Relaxed structures: LaScAl4

In LaScAl4, every La atom was replaced by Ca or Y. Each began in the structure of LaScAl4, and the atoms and the lattice relaxed within its symmetry.

CaScAl4 (Pmma), relaxed in PBEsol (VASP):
{"group": "Pmma", "cell": {"a": 5.425, "b": 5.513, "c": 7.719}, "sites": [["Al", "2a", 0, 0, 0], ["Al", "2d", 0, 0.5, 0.5], ["Al", "4k", 0.25, 0.2592, 0.2377], ["Ca", "2e", 0.25, 0, 0.6246], ["Sc", "2f", 0.25, 0.5, 0.8783]]}

YScAl4 (Pmma), relaxed in PBEsol (VASP):
{"group": "Pmma", "cell": {"a": 5.431, "b": 5.423, "c": 7.676}, "sites": [["Al", "2a", 0, 0, 0], ["Al", "2d", 0, 0.5, 0.5], ["Al", "4k", 0.25, 0.253, 0.2462], ["Sc", "2f", 0.25, 0.5, 0.8804], ["Y", "2e", 0.25, 0, 0.6291]]}
